Relaxed structures from a DFT study of Re on Zr's site in ZrO2 (P42/nmc)

They can include metastable forms and reference structures, such as a clean host or a free molecule. Learned potentials proposed many of the starting structures, and made any amorphous part.

A periodic cell (O96ReZr47, charge +1, atomic moments summing to 1.9 μB), relaxed in r2SCAN:
144
Lattice="0 -7.2017 10.4544 7.2017 -10.8025 0 7.2017 10.8025 0" pbc="T T T"
O 8.102 -6.279 0.248
O 4.5 4.523 0.249
O 4.504 -6.307 0.271
O 4.487 -2.698 0.263
O 8.089 -2.688 0.26
O 11.716 -2.688 0.26
O 0.905 0.91 0.306
O 4.497 0.91 0.305
O 8.092 0.903 0.261
O 11.714 0.903 0.262
O 8.099 4.494 0.271
O 8.117 8.104 0.264
Zr 8.123 -8.068 1.292
Zr 4.506 -4.502 1.295
Zr 8.091 -4.49 1.294
Zr 11.714 -4.49 1.294
Zr 0.929 -0.906 1.298
Zr 4.474 -0.906 1.298
Zr 8.083 -0.888 1.303
Zr 11.721 -0.888 1.303
Zr 4.48 2.735 1.292
Zr 8.089 2.691 1.309
Zr 11.717 2.692 1.307
Zr 8.098 6.3 1.296
O 6.331 -8.17 2.349
O 9.903 -7.906 2.287
O 2.701 -4.487 2.35
O 6.293 -4.476 2.339
O 9.903 -4.489 2.334
O 9.902 -0.879 2.316
O 6.257 -0.802 2.348
O 13.548 -0.801 2.348
O 6.272 2.631 2.349
O 9.903 2.692 2.336
O 6.31 6.326 2.34
O 2.701 -0.908 2.395
O 8.263 -9.842 2.943
O 4.515 -6.326 2.88
O 8.068 -6.255 2.875
O 0.894 -2.696 2.873
O 4.508 -2.695 2.872
O 8.083 -2.653 2.873
O 11.722 -2.653 2.873
O 8.097 0.902 2.887
O 11.708 0.904 2.887
O 4.341 0.958 2.942
O 4.536 4.548 2.875
O 8.09 4.476 2.881
Zr 6.321 -9.901 3.916
Zr 2.702 -6.335 3.917
Zr 6.301 -6.306 3.923
Zr 9.903 -6.292 3.873
Zr 2.701 -2.751 3.892
Zr 6.296 -2.708 3.923
Zr 9.902 -2.686 3.906
Zr 13.508 -2.706 3.922
Zr 6.28 0.898 3.917
Zr 9.902 0.896 3.896
Zr 6.303 4.496 3.923
Re 2.701 0.842 4.016
O 9.904 -8.213 4.868
O 2.702 -4.541 4.942
O 9.902 -4.471 4.93
O 2.703 -0.85 4.932
O 6.344 -11.709 4.96
O 6.354 -8.103 4.967
O 6.307 -4.508 4.959
O 13.501 -4.507 4.959
O 6.261 -0.908 4.961
O 9.903 -0.889 4.953
O 6.254 2.699 4.966
O 9.903 2.678 4.966
O 4.554 -9.904 5.483
O 8.17 -9.924 5.468
O 4.511 -6.322 5.502
O 8.185 -6.317 5.485
O 11.623 -6.317 5.485
O 0.964 -2.708 5.487
O 4.441 -2.709 5.487
O 8.093 -2.695 5.488
O 11.713 -2.695 5.487
O 4.439 0.879 5.467
O 8.053 0.898 5.483
O 8.094 4.481 5.502
Zr 8.078 -11.723 6.548
Zr 4.499 -8.117 6.543
Zr 8.087 -8.107 6.531
Zr 11.722 -8.108 6.532
Zr 0.903 -4.514 6.537
Zr 4.5 -4.514 6.537
Zr 8.112 -4.505 6.521
Zr 11.693 -4.504 6.522
Zr 4.523 -0.922 6.547
Zr 8.106 -0.9 6.528
Zr 11.7 -0.899 6.528
Zr 8.105 2.686 6.542
O 9.902 -11.73 7.543
O 9.904 -8.105 7.523
O 6.291 -11.707 7.574
O 2.701 -8.101 7.579
O 6.302 -8.108 7.573
O 2.701 -4.499 7.561
O 6.308 -4.507 7.561
O 9.903 -4.515 7.562
O 13.497 -4.506 7.561
O 6.311 -0.904 7.573
O 9.903 -0.89 7.563
O 6.304 2.695 7.574
O 8.091 -13.502 8.098
O 4.498 -9.9 8.106
O 8.095 -9.911 8.092
O 0.901 -6.298 8.127
O 4.5 -6.298 8.126
O 8.098 -6.316 8.102
O 11.707 -6.315 8.103
O 4.513 -2.701 8.099
O 8.112 -2.708 8.102
O 11.693 -2.708 8.102
O 4.508 0.89 8.092
O 8.105 0.902 8.106
Zr 6.29 -13.502 9.141
Zr 2.7 -9.91 9.146
Zr 6.3 -9.895 9.147
Zr 9.902 -9.893 9.127
Zr 9.902 -6.299 9.132
Zr 2.701 -2.684 9.129
Zr 6.314 -2.701 9.141
Zr 9.903 -2.711 9.15
Zr 6.303 0.907 9.148
Zr 2.701 -6.298 9.156
Zr 6.306 -6.295 9.154
Zr 13.499 -6.295 9.155
O 6.304 -15.294 10.182
O 6.287 -11.698 10.183
O 9.901 -11.685 10.165
O 2.701 -8.102 10.204
O 6.289 -8.101 10.187
O 9.903 -8.1 10.156
O 13.518 -8.102 10.188
O 2.701 -4.492 10.162
O 6.298 -4.492 10.182
O 9.904 -4.508 10.181
O 6.315 -0.897 10.183
O 9.902 -0.909 10.18

A periodic cell (O96ReZr47, charge -1), relaxed in r2SCAN:
144
Lattice="0 -7.2017 10.4544 7.2017 -10.8025 0 7.2017 10.8025 0" pbc="T T T"
O 0.884 0.901 0.24
O 4.515 0.901 0.24
O 4.497 -6.292 0.274
O 8.105 -6.305 0.28
O 4.5 -2.691 0.279
O 8.109 -2.699 0.255
O 11.693 -2.7 0.255
O 8.11 0.904 0.268
O 11.693 0.903 0.268
O 4.495 4.499 0.28
O 8.103 4.511 0.274
O 8.102 8.11 0.279
Zr 8.121 -8.123 1.321
Zr 4.497 -4.488 1.308
Zr 8.106 -4.503 1.302
Zr 11.698 -4.503 1.304
Zr 0.92 -0.874 1.32
Zr 4.479 -0.872 1.321
Zr 8.101 -0.894 1.3
Zr 11.701 -0.895 1.3
Zr 4.479 2.68 1.32
Zr 8.1 2.706 1.303
Zr 11.702 2.704 1.302
Zr 8.105 6.315 1.307
O 6.309 -8.108 2.327
O 2.699 -4.524 2.333
O 6.302 -4.503 2.328
O 9.901 -4.48 2.329
O 6.293 -0.894 2.322
O 9.901 -0.894 2.327
O 13.51 -0.895 2.322
O 6.291 2.694 2.326
O 9.901 2.695 2.328
O 6.3 6.3 2.328
O 9.901 -8.058 2.396
O 2.7 -0.945 2.399
O 8.123 -9.904 2.807
O 4.478 0.899 2.807
O 4.502 -6.312 2.886
O 8.097 -6.285 2.893
O 0.896 -2.721 2.901
O 4.504 -2.722 2.9
O 8.098 -2.691 2.876
O 11.705 -2.692 2.876
O 8.095 0.901 2.884
O 11.708 0.901 2.884
O 4.502 4.518 2.894
O 8.098 4.489 2.886
Zr 6.348 -9.898 3.887
Zr 9.9 -6.351 3.936
Zr 2.7 -6.281 3.92
Zr 6.299 -6.296 3.916
Zr 6.303 -2.695 3.914
Zr 9.901 -2.713 3.914
Zr 13.499 -2.696 3.914
Zr 2.7 -2.64 3.943
Re 2.699 0.905 3.918
Zr 6.254 0.906 3.886
Zr 9.901 0.904 3.912
Zr 6.301 4.506 3.916
O 6.279 -11.702 4.931
O 6.276 -8.095 4.933
O 6.298 -4.495 4.948
O 9.9 -4.51 4.947
O 13.505 -4.496 4.948
O 6.32 -0.899 4.931
O 9.903 -0.906 4.935
O 6.326 2.707 4.933
O 9.901 2.713 4.943
O 9.901 -8.119 5.022
O 2.699 -4.485 4.959
O 2.701 -0.872 5.025
O 8.057 -9.896 5.433
O 4.544 0.904 5.432
O 4.473 -9.898 5.509
O 4.492 -6.29 5.498
O 8.098 -6.304 5.499
O 11.703 -6.305 5.498
O 0.904 -2.686 5.507
O 4.496 -2.687 5.508
O 8.107 -2.702 5.494
O 11.696 -2.703 5.494
O 8.129 0.903 5.509
O 8.108 4.512 5.498
Zr 8.122 -11.673 6.512
Zr 4.501 -8.099 6.521
Zr 8.122 -8.116 6.509
Zr 11.681 -8.119 6.507
Zr 0.904 -4.492 6.53
Zr 4.495 -4.492 6.531
Zr 8.103 -4.501 6.527
Zr 11.7 -4.501 6.527
Zr 4.48 -0.873 6.513
Zr 8.1 -0.894 6.522
Zr 11.704 -0.893 6.521
Zr 8.1 2.703 6.52
O 6.303 -11.692 7.546
O 6.302 -8.101 7.546
O 6.299 -0.89 7.547
O 6.299 2.701 7.546
O 9.901 -11.707 7.592
O 2.7 -8.094 7.575
O 9.902 -8.09 7.587
O 2.699 -4.502 7.584
O 6.299 -4.496 7.555
O 9.902 -4.49 7.559
O 13.503 -4.497 7.555
O 9.902 -0.896 7.559
O 8.103 -13.511 8.122
O 4.499 -9.897 8.121
O 8.109 -9.897 8.077
O 0.899 -6.295 8.103
O 4.5 -6.295 8.103
O 8.104 -6.286 8.108
O 11.698 -6.288 8.107
O 4.497 -2.709 8.123
O 8.099 -2.7 8.112
O 11.704 -2.699 8.112
O 4.492 0.906 8.077
O 8.103 0.904 8.122
Zr 6.301 -13.502 9.144
Zr 6.304 -9.897 9.135
Zr 9.901 -9.899 9.146
Zr 2.699 -6.301 9.136
Zr 6.303 -6.298 9.134
Zr 9.901 -6.298 9.143
Zr 13.499 -6.299 9.134
Zr 6.3 -2.7 9.144
Zr 9.901 -2.693 9.142
Zr 6.297 0.905 9.134
Zr 2.7 -9.894 9.153
Zr 2.699 -2.702 9.157
O 6.283 -15.301 10.168
O 6.306 -11.696 10.166
O 9.9 -11.702 10.181
O 2.7 -8.089 10.209
O 6.319 -8.099 10.162
O 9.901 -8.099 10.18
O 13.485 -8.1 10.162
O 2.7 -4.513 10.212
O 6.316 -4.499 10.168
O 9.902 -4.492 10.171
O 6.295 -0.894 10.166
O 9.901 -0.891 10.174

A periodic cell (O40ReZr19, atomic moments summing to 1 μB), relaxed in r2SCAN:
60
Lattice="3.6008 7.2017 -5.2272 3.6008 7.2017 5.2272 7.2017 -3.6008 -5.2272" pbc="T T T"
O 9.883 2.767 -8.104
O 8.069 4.508 -7.564
Zr 6.299 4.515 -6.521
Zr 9.931 4.51 -6.547
O 6.251 2.723 -5.485
O 9.898 2.712 -5.488
O 6.262 6.321 -5.506
O 9.878 6.322 -5.492
O 13.441 9.952 -5.485
O 8.077 4.509 -4.953
O 8.058 8.116 -4.951
O 8.063 0.919 -4.943
O 4.417 4.526 -4.946
O 11.725 8.106 -4.941
Zr 8.116 -0.869 -3.907
Zr 4.47 2.729 -3.919
Zr 8.084 2.723 -3.896
Zr 4.497 6.332 -3.897
Zr 8.059 6.305 -3.92
Zr 11.664 6.319 -3.905
Zr 8.059 9.909 -3.893
Zr 11.676 9.93 -3.917
O 6.314 -0.974 -2.879
O 2.67 2.673 -2.867
O 9.891 2.659 -2.88
O 6.274 2.757 -2.873
O 6.29 6.147 -2.908
O 9.857 6.381 -2.874
O 9.864 9.857 -2.874
O 6.27 9.974 -2.822
O 4.512 0.897 -2.351
O 8.055 0.926 -2.328
O 4.438 4.492 -2.327
O 8.121 4.48 -2.33
O 4.585 8.03 -2.325
O 7.978 8.128 -2.328
O 11.688 8.122 -2.33
O 8.111 11.723 -2.333
Zr 2.681 0.924 -1.324
Zr 6.286 0.926 -1.274
Zr 2.659 4.522 -1.288
Zr 6.277 4.529 -1.323
Zr 9.883 4.527 -1.284
Zr 9.832 8.128 -1.316
Zr 6.294 11.741 -1.309
Re 6.282 8.155 -1.196
O 6.303 2.7 -0.256
O 9.854 6.324 -0.256
O 6.21 6.385 -0.301
O 6.314 9.89 -0.251
O 2.681 2.725 -0.238
O 4.467 8.144 0.237
O 8.056 8.114 0.241
O 0.881 0.931 0.278
O 4.532 4.514 0.284
O 8.002 4.548 0.282
Zr 4.49 6.323 1.296
Zr 8.105 6.327 1.322
O 6.286 6.355 2.329
O 4.452 8.127 2.877

A periodic cell (O96ReZr47, atomic moments summing to 1 μB), relaxed in r2SCAN:
144
Lattice="0 -7.2017 10.4544 7.2017 -10.8025 0 7.2017 10.8025 0" pbc="T T T"
O 4.51 -6.31 0.272
O 8.114 -6.308 0.267
O 4.506 -2.71 0.263
O 8.103 -2.701 0.262
O 11.708 -2.703 0.26
O 0.904 0.899 0.275
O 4.506 0.894 0.273
O 8.104 0.897 0.265
O 11.708 0.896 0.265
O 4.496 4.494 0.27
O 8.101 4.495 0.27
O 8.105 8.094 0.264
Zr 8.135 -8.102 1.306
Zr 4.509 -4.506 1.304
Zr 8.104 -4.504 1.297
Zr 11.709 -4.507 1.294
Zr 0.924 -0.899 1.313
Zr 4.485 -0.91 1.301
Zr 8.097 -0.898 1.302
Zr 11.712 -0.902 1.3
Zr 4.477 2.688 1.317
Zr 8.099 2.692 1.306
Zr 11.718 2.688 1.308
Zr 8.102 6.301 1.302
O 6.34 -8.155 2.34
O 2.705 -4.509 2.34
O 6.31 -4.512 2.332
O 9.906 -4.507 2.331
O 2.715 -1.05 2.324
O 6.282 -0.869 2.339
O 9.905 -0.897 2.328
O 13.518 -0.884 2.335
O 6.283 2.662 2.337
O 9.907 2.69 2.331
O 6.3 6.288 2.332
O 9.894 -8.056 2.386
O 8.205 -9.983 2.891
O 4.516 -6.326 2.88
O 8.097 -6.289 2.886
O 0.884 -2.736 2.886
O 4.527 -2.74 2.888
O 8.1 -2.691 2.873
O 11.708 -2.695 2.873
O 4.405 0.902 2.888
O 8.097 0.898 2.882
O 11.714 0.897 2.881
O 4.511 4.506 2.884
O 8.099 4.479 2.881
Zr 6.349 -9.909 3.9
Zr 2.704 -6.301 3.917
Zr 6.307 -6.301 3.919
Zr 9.908 -6.299 3.905
Zr 2.702 -2.692 3.896
Zr 6.31 -2.703 3.916
Zr 9.906 -2.698 3.913
Zr 13.502 -2.705 3.915
Zr 6.263 0.898 3.9
Zr 9.907 0.9 3.905
Zr 6.304 4.5 3.917
Re 2.704 0.922 4.005
O 6.316 -11.707 4.947
O 6.305 -8.1 4.945
O 9.905 -4.491 4.946
O 6.297 -0.904 4.948
O 9.903 -0.9 4.947
O 2.649 -0.84 4.921
O 6.29 2.698 4.949
O 9.908 2.698 4.948
O 9.943 -8.142 4.954
O 2.703 -4.51 4.95
O 6.302 -4.5 4.956
O 13.507 -4.503 4.953
O 4.488 0.893 5.45
O 4.514 -9.905 5.488
O 8.103 -9.883 5.451
O 4.503 -6.3 5.496
O 8.135 -6.314 5.491
O 11.686 -6.304 5.495
O 0.927 -2.698 5.495
O 4.462 -2.683 5.49
O 8.104 -2.701 5.494
O 11.707 -2.7 5.492
O 8.094 0.9 5.488
O 8.101 4.497 5.495
Zr 8.108 -11.694 6.517
Zr 4.501 -8.107 6.521
Zr 8.093 -8.107 6.535
Zr 11.705 -8.106 6.526
Zr 0.908 -4.502 6.526
Zr 4.497 -4.497 6.526
Zr 8.108 -4.503 6.53
Zr 11.707 -4.501 6.528
Zr 4.518 -0.89 6.53
Zr 8.109 -0.895 6.522
Zr 11.709 -0.896 6.525
Zr 8.105 2.694 6.526
O 9.909 -11.699 7.543
O 6.304 -11.702 7.559
O 2.703 -8.103 7.561
O 6.3 -8.104 7.562
O 9.901 -8.113 7.559
O 2.704 -4.499 7.571
O 6.302 -4.502 7.558
O 9.907 -4.506 7.563
O 13.509 -4.502 7.562
O 6.308 -0.9 7.561
O 9.907 -0.902 7.562
O 6.308 2.697 7.562
O 8.107 -13.498 8.106
O 4.502 -9.904 8.107
O 8.104 -9.907 8.092
O 0.906 -6.3 8.112
O 4.502 -6.3 8.11
O 8.102 -6.305 8.106
O 11.709 -6.311 8.106
O 4.506 -2.699 8.107
O 8.107 -2.707 8.108
O 11.707 -2.706 8.108
O 4.506 0.902 8.091
O 8.107 0.896 8.107
Zr 6.307 -13.51 9.14
Zr 2.702 -9.909 9.147
Zr 6.302 -9.907 9.141
Zr 9.906 -9.901 9.135
Zr 2.704 -6.305 9.141
Zr 6.302 -6.303 9.145
Zr 9.906 -6.305 9.14
Zr 13.508 -6.304 9.144
Zr 2.707 -2.703 9.143
Zr 6.306 -2.711 9.145
Zr 9.907 -2.708 9.145
Zr 6.309 0.901 9.145
O 6.306 -15.307 10.179
O 6.311 -11.709 10.176
O 9.905 -11.703 10.164
O 2.702 -8.1 10.175
O 6.308 -8.107 10.175
O 9.904 -8.105 10.172
O 13.508 -8.105 10.177
O 2.707 -4.508 10.194
O 6.302 -4.505 10.179
O 9.907 -4.508 10.178
O 6.301 -0.905 10.175
O 9.908 -0.909 10.177

A periodic cell (O96ReZr47, atomic moments summing to 1 μB), relaxed in r2SCAN:
144
Lattice="0 -7.2017 10.4544 7.2017 -10.8025 0 7.2017 10.8025 0" pbc="T T T"
O 4.505 -6.313 0.285
O 8.101 -6.299 0.281
O 4.498 -2.71 0.283
O 8.094 -2.699 0.278
O 11.702 -2.701 0.289
O 0.913 0.892 0.287
O 4.485 0.897 0.311
O 8.093 0.895 0.281
O 11.707 0.893 0.281
O 4.493 4.503 0.283
O 8.096 4.489 0.285
O 8.104 8.087 0.281
Zr 8.093 -8.099 1.305
Zr 4.496 -4.513 1.318
Zr 8.104 -4.498 1.316
Zr 11.699 -4.499 1.319
Zr 0.894 -0.916 1.309
Zr 4.494 -0.914 1.318
Zr 8.094 -0.897 1.325
Zr 11.697 -0.901 1.322
Zr 4.493 2.709 1.319
Zr 8.094 2.687 1.327
Zr 11.694 2.689 1.321
Zr 8.105 6.287 1.32
O 6.3 -4.51 2.349
O 9.898 -0.914 2.348
O 6.304 -8.137 2.351
O 9.888 -8.119 2.386
O 2.7 -4.509 2.355
O 9.9 -4.504 2.351
O 2.69 -0.896 2.387
O 6.286 -0.864 2.353
O 13.506 -0.88 2.353
O 6.285 2.656 2.355
O 9.898 2.703 2.352
O 6.3 6.298 2.353
O 8.122 -9.915 2.894
O 4.504 -6.312 2.9
O 8.101 -6.317 2.894
O 0.901 -2.698 2.897
O 4.503 -2.699 2.893
O 8.094 -2.702 2.891
O 11.705 -2.704 2.898
O 4.438 0.898 2.945
O 8.109 0.895 2.897
O 11.687 0.894 2.896
O 4.501 4.486 2.893
O 8.095 4.491 2.897
Re 2.666 0.893 3.785
Zr 9.905 -6.367 3.947
Zr 2.698 -6.29 3.945
Zr 6.301 -6.308 3.921
Zr 2.706 -2.651 3.948
Zr 6.304 -2.72 3.926
Zr 9.899 -2.726 3.941
Zr 13.502 -2.705 3.922
Zr 9.892 0.894 3.933
Zr 6.302 4.506 3.93
Zr 6.28 -9.906 3.952
Zr 6.302 0.893 3.97
O 9.97 -8.229 4.948
O 2.76 -0.788 4.947
O 6.274 -11.725 4.961
O 6.272 -8.088 4.962
O 2.706 -4.483 4.963
O 6.318 -4.518 4.97
O 9.91 -4.533 4.957
O 13.519 -4.497 4.971
O 6.361 -0.946 4.956
O 9.905 -0.907 4.963
O 6.36 2.731 4.957
O 9.904 2.695 4.968
O 4.515 -9.907 5.512
O 8.019 -9.904 5.473
O 4.483 -6.294 5.52
O 8.157 -6.348 5.503
O 11.688 -6.326 5.504
O 0.953 -2.666 5.504
O 4.484 -2.69 5.505
O 8.135 -2.731 5.514
O 11.688 -2.72 5.512
O 8.092 0.894 5.511
O 8.134 4.518 5.52
O 4.728 0.891 5.564
Zr 8.105 -11.674 6.538
Zr 4.497 -8.1 6.545
Zr 8.104 -8.14 6.542
Zr 11.708 -8.131 6.541
Zr 0.914 -4.484 6.545
Zr 4.496 -4.494 6.548
Zr 8.113 -4.529 6.541
Zr 11.701 -4.52 6.542
Zr 4.504 -0.887 6.542
Zr 8.099 -0.919 6.536
Zr 11.7 -0.915 6.54
Zr 8.102 2.706 6.54
O 6.305 -11.703 7.573
O 9.903 -11.713 7.57
O 2.7 -8.105 7.586
O 6.303 -8.111 7.576
O 9.904 -8.102 7.569
O 2.706 -4.499 7.588
O 6.303 -4.511 7.572
O 9.907 -4.514 7.58
O 13.507 -4.505 7.572
O 6.308 -0.911 7.583
O 9.902 -0.909 7.578
O 6.311 2.701 7.586
O 8.102 -13.512 8.121
O 4.499 -9.909 8.124
O 8.107 -9.906 8.108
O 0.907 -6.298 8.128
O 4.501 -6.308 8.137
O 8.099 -6.304 8.125
O 11.707 -6.305 8.124
O 4.504 -2.709 8.124
O 8.104 -2.716 8.123
O 11.704 -2.706 8.123
O 4.493 0.895 8.138
O 8.105 0.892 8.123
Zr 6.303 -13.509 9.154
Zr 2.699 -9.914 9.154
Zr 6.297 -9.908 9.155
Zr 9.902 -9.902 9.164
Zr 2.699 -6.309 9.169
Zr 6.303 -6.303 9.161
Zr 9.905 -6.305 9.151
Zr 13.508 -6.312 9.153
Zr 2.701 -2.702 9.151
Zr 6.304 -2.702 9.155
Zr 9.903 -2.71 9.155
Zr 6.306 0.891 9.153
O 6.314 -15.31 10.19
O 6.298 -11.707 10.187
O 9.897 -11.702 10.189
O 2.701 -8.114 10.205
O 6.286 -8.107 10.192
O 9.9 -8.103 10.19
O 13.517 -8.112 10.196
O 2.698 -4.5 10.203
O 6.286 -4.504 10.195
O 9.903 -4.51 10.194
O 6.299 -0.905 10.195
O 9.904 -0.912 10.194

A periodic cell (O96ReZr47, charge +2, atomic moments summing to 1 μB), relaxed in r2SCAN:
144
Lattice="0 -7.2017 10.4544 7.2017 -10.8025 0 7.2017 10.8025 0" pbc="T T T"
O 8.113 -6.274 0.232
O 4.497 -2.733 0.238
O 4.488 4.526 0.236
O 8.112 8.075 0.242
O 4.516 -6.327 0.27
O 8.082 -2.685 0.274
O 11.723 -2.681 0.273
O 0.937 0.902 0.34
O 4.472 0.899 0.341
O 8.072 0.896 0.266
O 11.734 0.897 0.266
O 8.088 4.473 0.271
Zr 8.128 -8.04 1.26
Zr 4.518 -4.527 1.295
Zr 8.087 -4.485 1.284
Zr 11.717 -4.483 1.286
Zr 4.478 -0.958 1.267
Zr 0.926 -0.949 1.27
Zr 8.072 -0.89 1.317
Zr 11.732 -0.885 1.319
Zr 8.079 2.674 1.323
Zr 11.73 2.678 1.32
Zr 4.477 2.756 1.264
Zr 8.092 6.277 1.295
O 9.901 -7.991 2.299
O 6.305 -4.502 2.347
O 9.9 -4.509 2.34
O 2.704 -1.009 2.31
O 9.902 -0.895 2.326
O 9.905 2.695 2.338
O 6.3 6.301 2.344
O 6.366 -8.223 2.36
O 2.706 -4.498 2.353
O 6.24 -0.784 2.366
O 13.566 -0.785 2.373
O 6.24 2.583 2.368
O 4.532 -6.349 2.879
O 8.079 -6.287 2.857
O 0.875 -2.727 2.854
O 4.526 -2.723 2.853
O 8.074 -2.654 2.878
O 11.724 -2.659 2.875
O 8.111 0.901 2.887
O 11.697 0.899 2.887
O 4.529 4.522 2.859
O 8.083 4.46 2.878
O 8.318 -9.912 3.028
O 4.287 0.905 3.028
Zr 9.906 -6.239 3.85
Zr 2.699 -2.772 3.849
Zr 2.707 -6.337 3.922
Zr 6.312 -6.299 3.925
Zr 6.295 -2.711 3.923
Zr 9.898 -2.671 3.915
Zr 13.505 -2.706 3.917
Zr 9.904 0.9 3.896
Zr 6.301 4.501 3.92
Zr 6.274 -9.901 3.97
Re 2.702 0.896 3.991
Zr 6.331 0.896 3.971
O 9.911 -8.263 4.825
O 2.694 -0.746 4.831
O 2.703 -4.535 4.929
O 9.901 -4.472 4.927
O 6.322 -11.728 4.983
O 6.32 -8.078 4.984
O 6.304 -4.506 4.968
O 13.503 -4.504 4.964
O 6.288 -0.929 4.984
O 9.899 -0.876 4.968
O 6.282 2.723 4.984
O 9.908 2.671 4.97
O 4.577 -9.905 5.472
O 8.085 -9.903 5.519
O 4.487 -6.304 5.504
O 8.21 -6.342 5.474
O 11.603 -6.335 5.481
O 1 -2.673 5.471
O 4.397 -2.669 5.465
O 8.116 -2.705 5.493
O 11.691 -2.703 5.489
O 4.521 0.897 5.518
O 8.029 0.902 5.473
O 8.117 4.499 5.501
Zr 4.492 -8.099 6.539
Zr 0.909 -4.488 6.528
Zr 4.489 -4.489 6.53
Zr 8.113 -4.516 6.526
Zr 11.699 -4.512 6.526
Zr 8.113 -0.909 6.53
Zr 11.697 -0.91 6.531
Zr 8.111 2.707 6.54
Zr 8.047 -11.709 6.568
Zr 8.05 -8.106 6.576
Zr 11.76 -8.103 6.573
Zr 4.553 -0.905 6.569
O 9.902 -11.712 7.502
O 9.905 -8.113 7.507
O 6.279 -11.708 7.598
O 2.701 -8.092 7.566
O 6.284 -8.102 7.601
O 2.699 -4.474 7.552
O 6.305 -4.505 7.561
O 9.906 -4.536 7.564
O 13.501 -4.503 7.563
O 6.323 -0.906 7.595
O 9.905 -0.9 7.57
O 6.324 2.701 7.604
O 8.083 -13.491 8.085
O 4.494 -9.905 8.087
O 8.086 -9.909 8.118
O 0.908 -6.29 8.134
O 4.494 -6.288 8.133
O 8.088 -6.324 8.108
O 11.72 -6.322 8.109
O 4.517 -2.688 8.086
O 8.116 -2.719 8.101
O 11.69 -2.715 8.1
O 4.52 0.894 8.119
O 8.112 0.896 8.089
Zr 6.287 -13.512 9.138
Zr 2.702 -9.937 9.13
Zr 9.903 -9.881 9.131
Zr 9.904 -6.299 9.133
Zr 2.7 -2.677 9.107
Zr 6.317 -2.709 9.138
Zr 6.281 -9.908 9.156
Zr 2.701 -6.307 9.166
Zr 6.294 -6.301 9.167
Zr 13.512 -6.301 9.168
Zr 9.903 -2.727 9.156
Zr 6.324 0.898 9.159
O 6.331 -15.298 10.192
O 6.295 -11.711 10.197
O 9.901 -11.677 10.152
O 2.705 -8.126 10.165
O 6.268 -8.111 10.203
O 9.904 -8.094 10.163
O 13.543 -8.109 10.206
O 2.701 -4.478 10.15
O 6.27 -4.496 10.193
O 9.903 -4.523 10.19
O 6.309 -0.908 10.196
O 9.904 -0.93 10.188

A periodic cell (O40ReZr19, charge +3), relaxed in HSE06:
60
Lattice="3.6008 7.2017 -5.2272 3.6008 7.2017 5.2272 7.2017 -3.6008 -5.2272" pbc="T T T"
O 9.978 2.878 -8.092
O 10.005 6.076 -8.017
O 8.014 4.448 -7.605
Zr 6.236 4.457 -6.526
Zr 9.763 4.455 -6.541
O 6.267 6.266 -5.557
O 6.176 2.672 -5.457
O 10.024 2.727 -5.457
O 13.434 9.955 -5.484
O 9.95 6.205 -5.387
O 8.088 0.963 -5.049
O 8.116 4.436 -5.048
O 4.365 4.47 -5.049
O 11.791 8.045 -4.97
O 8.079 8.074 -4.816
Zr 8.147 -0.802 -3.959
Zr 4.515 6.219 -3.997
Zr 8.063 6.203 -3.963
Zr 11.705 9.904 -3.964
Zr 8.091 9.985 -3.997
Zr 4.51 2.73 -3.875
Zr 8.105 2.698 -3.871
Zr 11.62 6.325 -3.804
O 6.296 5.97 -3.027
O 6.312 10.237 -3.027
O 2.689 2.609 -2.928
O 9.902 2.579 -2.87
O 6.306 2.822 -2.871
O 9.831 9.728 -2.865
O 9.805 6.529 -2.789
O 7.998 0.938 -2.384
O 4.445 4.447 -2.418
O 8.21 4.465 -2.387
O 11.797 8.158 -2.38
O 8.163 11.757 -2.417
O 4.607 0.839 -2.247
O 4.926 8.111 -2.092
O 7.682 8.1 -2.083
Zr 6.327 4.424 -1.426
Zr 6.28 11.78 -1.427
Zr 2.704 0.9 -1.343
Zr 2.771 4.541 -1.296
Zr 10.049 8.15 -1.317
Zr 6.342 0.819 -1.171
Zr 9.864 4.584 -1.171
Re 6.301 8.104 -0.994
O 6.26 6.398 -0.421
O 6.332 9.807 -0.417
O 6.372 2.65 -0.257
O 2.737 2.733 -0.329
O 9.854 6.4 -0.158
O 4.635 4.532 0.177
O 8.013 4.563 0.257
O 0.923 0.928 0.406
O 4.763 8.126 0.428
O 7.825 8.075 0.436
Zr 4.494 6.27 1.349
Zr 8.189 6.279 1.429
O 6.313 6.394 2.298
O 4.399 8.164 2.98

A periodic cell (O40ReZr19, charge +2, net moment 1 μB), relaxed in HSE06:
60
Lattice="3.6008 7.2017 -5.2272 3.6008 7.2017 5.2272 7.2017 -3.6008 -5.2272" pbc="T T T"
O 9.96 2.833 -8.087
O 8.074 4.476 -7.57
Zr 6.299 4.472 -6.533
Zr 9.896 4.472 -6.502
O 6.285 6.275 -5.559
O 6.235 2.714 -5.458
O 9.969 2.686 -5.459
O 13.435 9.951 -5.478
O 9.927 6.264 -5.406
O 8.05 0.935 -4.995
O 4.359 4.471 -5.006
O 8.154 4.465 -4.995
O 11.8 8.048 -4.943
O 8.082 8.092 -4.864
Zr 4.511 6.243 -3.966
Zr 8.094 9.96 -3.967
Zr 8.155 -0.841 -3.945
Zr 4.515 2.72 -3.88
Zr 8.103 2.699 -3.884
Zr 8.053 6.24 -3.947
Zr 11.704 9.903 -3.93
Zr 11.597 6.318 -3.818
O 2.678 2.592 -2.956
O 6.287 5.98 -3.011
O 6.319 10.227 -3.011
O 9.907 2.596 -2.865
O 6.3 2.806 -2.865
O 9.847 9.773 -2.859
O 6.406 -1.076 -2.798
O 9.801 6.48 -2.797
O 4.432 4.431 -2.374
O 8.182 4.455 -2.35
O 8.175 11.775 -2.374
O 4.592 0.861 -2.283
O 8.025 0.949 -2.348
O 11.735 8.128 -2.343
O 4.822 8.091 -2.161
O 7.784 8.118 -2.156
Zr 2.704 0.901 -1.352
Zr 6.308 4.424 -1.4
Zr 6.297 11.78 -1.401
Zr 2.708 4.527 -1.305
Zr 9.914 8.132 -1.275
Zr 6.332 0.85 -1.2
Zr 9.874 4.552 -1.201
Re 6.302 8.103 -1.048
O 6.265 6.421 -0.416
O 6.332 9.784 -0.414
O 2.719 2.726 -0.331
O 6.372 2.654 -0.25
O 9.879 6.34 -0.178
O 4.641 4.53 0.221
O 8.004 4.558 0.283
O 4.583 8.121 0.333
O 8.014 8.082 0.336
O 0.922 0.909 0.361
Zr 4.489 6.281 1.344
Zr 8.21 6.287 1.412
O 6.324 6.413 2.27
O 4.414 8.143 2.944
